Trigonal In2Ga5AlAs8 from first principles

In2Ga5AlAs8 was modelled from In2Ga5AlP8 (P3m1; itself made from GaP by substitution) by replacing P by As.

We optimised the atoms and lattice with plane-wave r2SCAN in our DFT code, keeping the symmetry. We then ran the hybrid HSE06 (VASP) on the result.

Computing times, on virtual CPUs of a shared AMD EPYC server
Method | k-points | One run
r2SCAN (our DFT code) | 7×7×1 | 95 s on 1 CPU
revTPSS (VASP) | 7×7×1 | not given
HISS+SOC (our DFT code) | 4×4×1 | 4.7 min on 8 CPUs
HSE06 (VASP) | 4×4×1 | not given
One run is the wall time to compute the 16-atom cell from scratch, at fixed geometry with those k-points, plus any analysis of its bands, orbitals and charges, which differs between methods. Semilocal runs correct the energies, forces and stresses of HSE06 (VASP) for a coarse k-mesh, and a single run's time leaves them out.

For the thermal conductivity, force constants were fitted to randomly displaced supercells, with k-meshes of their own, for the phonons' Boltzmann equation with three-phonon, four-phonon and isotope scattering. The crystal is perfect, ordered and at its 0 K volume, and conduction and scattering by electrons are left out. With r2SCAN or PBEsol, half of about 90 measured crystals came within a fifth and nine in ten within a factor of 2, not counting the softest and most anharmonic, for which no value is given. Where a gap was too narrow for Born charges, long-range dipole forces are left out, which in tests changed a value by up to about 10%. A random alloy can conduct several times less than an ordered one, and tens of times less if its masses differ widely. A learned potential lacks long-range dipole forces, and is typically 10 to 25% from DFT. The HSE06 k-mesh is coarse, which can put its gap about 0.05 eV off.

The crystal is trigonal (P3m1). Its primitive cell in POSCAR format:
In2Ga5AlAs8
1.0
4.0713 0 0
-2.0356 3.5258 0
0 0 26.9392
Al As Ga In
1 8 5 2
Direct
0.3333 0.6667 0.7551
0.6667 0.3333 0.2114
0.3333 0.6667 0.0899
0.6667 0.3333 0.4677
0.3333 0.6667 0.3321
0.6667 0.3333 0.7257
0.3333 0.6667 0.6041
0.6667 0.3333 0.9685
0.3333 0.6667 0.8468
0.6667 0.3333 0.1198
0.3333 0.6667 0.9983
0.3333 0.6667 0.2411
0.6667 0.3333 0.634
0.6667 0.3333 0.877
0.6667 0.3333 0.3703
0.3333 0.6667 0.5061

Property | r2SCAN | HSE06
Band gap (eV) | 0.35 | 0.74
Formation energy (eV/atom) | −0.427 | n/a
Volume per atom (Å³) | 24.17 | n/a
Mean lattice thermal conductivity at 300 K (W/(m K)) | 16.9 | n/a

In r2SCAN the valence edge is mainly As p; the conduction edge is mainly Ga s and As s. Local-orbital LDA in the program SIESTA disagrees on the band gap, giving 0.00 eV. OptB88-vdW in the program VASP disagrees on the band gap, giving 0.00 eV. MS0 in the program VASP has no result, as its relaxation didn't settle in 14 steps.

At 0 K, r2SCAN finds no imaginary vibration at the zone centre.